Relaxed structures: BaMgMnO3

In BaMgMnO3, one Mg atom in 6 was replaced by Li or Ga. All runs used one cell of 36 atoms, in which the atoms and the lattice relaxed.

BaMgMnO3 (C2), spin-polarized, relaxed in PBE (VASP):
{"group": "C2", "cell": {"a": 5.58, "b": 10.849, "c": 3.574, "beta": 129.82}, "sites": [["Ba", "2a", 0, 0.8386, 0], ["Mg", "2a", 0, 0.527, 0], ["Mn", "2a", 0, 0.1497, 0], ["O", "2a", 0, 0.3401, 0], ["O", "2b", 0, 0.0426, 0.5], ["O", "2b", 0, 0.6205, 0.5]]}

Li substituting for Mg in BaMgMnO3 (C2), 1 in 6, spin-polarized, relaxed in PBE (VASP):
36
Lattice="-5.408 -5.3763 -2.1224 -5.408 5.3763 2.1224 0 -0.0051 -8.4788" pbc="T T T"
Mg -5.116 -4.326 -8.47
O -7.146 -0.763 -8.492
Mg -5.127 -0.758 -8.469
O -4.097 -2.542 -8.412
Mn -9.192 -0.756 -8.434
Ba -1.726 -0.783 -8.434
O -4.964 -4.333 -6.364
Ba -7.271 -2.553 -6.36
Mn -3.852 -2.553 -6.36
O -4.964 -0.773 -6.357
O -1.746 1.034 -6.371
O -4.866 2.845 -6.402
O -9.441 -0.682 -6.295
Ba -7.134 1.053 -6.309
Mn -3.833 1.054 -6.328
Mg -5.127 -4.348 -4.252
O -4.097 -2.565 -4.309
Mn -9.241 -0.784 -4.27
Mg -5.116 -0.78 -4.251
Ba -1.726 -0.783 -4.289
O -4.033 0.952 -4.303
O -7.154 -0.764 -4.228
O -7.25 2.823 -4.238
Li -5.116 2.823 -4.238
O -9.501 -0.735 -2.192
Mn -3.784 1.026 -2.165
Ba -7.134 1.053 -2.165
O -4.92 -4.323 -2.12
Ba -7.191 -2.551 -2.121
Mn -3.769 -2.551 -2.121
O -4.92 -0.779 -2.122
O -1.738 1.033 -2.107
O -4.866 2.801 -2.074
O -7.136 2.826 0.001
Mg -5.101 2.826 0.001
O -4.093 1.011 0.072

Ga substituting for Mg in BaMgMnO3 (C2), 1 in 6, spin-polarized, relaxed in PBE (VASP):
36
Lattice="-5.4552 -5.3546 -2.1481 -5.4552 5.3546 2.1481 0 -0.0026 -8.5883" pbc="T T T"
Mg -5.173 -4.315 -8.589
O -4.106 -2.544 -8.567
O -7.205 -0.759 -8.587
Mg -5.165 -0.771 -8.589
Ba -1.753 -0.758 -8.6
Mn -9.263 -0.716 -8.617
Ba -7.195 1.022 -6.452
Mn -3.802 0.975 -6.47
O -5.02 -4.327 -6.444
Ba -7.24 -2.541 -6.442
Mn -3.863 -2.541 -6.442
O -9.652 -0.809 -6.444
O -5.02 -0.756 -6.439
O -1.751 1.037 -6.44
O -4.979 2.81 -6.41
Mg -5.165 -4.311 -4.294
O -4.106 -2.539 -4.317
O -7.206 -0.765 -4.296
Mg -5.173 -0.767 -4.294
Ba -1.74 -0.75 -4.283
Mn -9.257 -0.703 -4.265
O -4.197 1.081 -4.292
O -7.122 2.813 -4.294
Ga -5.172 2.813 -4.294
O -4.995 -0.771 -2.15
O -4.979 2.816 -2.178
O -4.995 -4.309 -2.145
Ba -7.223 -2.54 -2.148
Mn -3.805 -2.54 -2.148
O -9.601 -0.754 -2.145
Ba -7.208 1.03 -2.135
Mn -3.808 0.988 -2.118
O -1.749 1.031 -2.148
O -4.146 1.029 -0.002
O -7.184 2.815 0.001
Mg -5.157 2.815 0.001
